Computed properties of La3AuN3 (P4/mmm)

La3AuN3 was derived from La3CuN3 (P4/mmm) by replacing Cu by Au.

Our DFT code relaxed the cell in r2SCAN, with our DFT code's soft PAW datasets, plane waves to 500 eV, Gaussian smearing of 0.1 eV. A copy was also relaxed with the hybrid HSE06 (our DFT code), PBEsol (our DFT code) and the machine-learned potential MACE-MPA-0.

Computing times, on virtual CPUs of a shared AMD EPYC server
Method | k-points | One run
r2SCAN (our DFT code) | 11×11×5 | 56 s on 1 CPU
r2SCAN (VASP) | 11×11×5 | not given
PBEsol (our DFT code) | 11×11×5 | 30 s on 1 CPU
rSCAN (VASP) | 11×11×5 | not given
HSE06 (our DFT code) | 9×9×4 | 60 s on 4 CPUs
MACE-MPA-0 | n/a | under 1 s on 1 CPU
One run is the wall time to compute the 7-atom cell from scratch, at fixed geometry with those k-points, plus any analysis of its bands, orbitals and charges, which differs between methods.

HSE06 tends to make a metal's bands too wide and its moments too large, so a GGA is often nearer to measurement. The density of states is a broadened average over interpolated bands, and can be 20% or more from the value at the Fermi level itself.

The crystal is tetragonal (P4/mmm). Its primitive cell in extended XYZ format, in Å:
7
Lattice="3.7673 0 0 0 3.7673 0 0 0 9.1086" pbc="T T T"
N 1.884 1.884 0
N 0 0 2.461
N 0 0 6.647
Au 0 0 4.554
La 0 0 0
La 1.884 1.884 2.552
La 1.884 1.884 6.556

Property | r2SCAN | HSE06 | PBEsol | MACE-MPA-0
Formation energy (eV/atom) | −1.339 | −1.192 | −1.237 | −1.193
Volume per atom (Å³) | 18.47 | 18.29 | 17.92 | 18.56
Bulk modulus (GPa) | 126 | 128 | 130 | 96
Density of states at E_F (states/eV per atom) | 0.25 | 0.22 | 0.26 | n/a
Shear modulus (GPa) | 65 | 70 | 67 | 50
Debye temperature from elasticity (K) | 350 | 361 | 352 | 305
Highest phonon at Γ (cm⁻¹) | n/a | 603 | 599 | 456

It has no band gap in r2SCAN. It has none in HSE06 either. VdW-DF2 in the program VASP disagrees on the volume per atom, giving 19.89 Å³. LDA in the program GPAW has no result, as it didn't converge within the allowed steps.

At 0 K, PBEsol finds no imaginary vibration at the zone centre.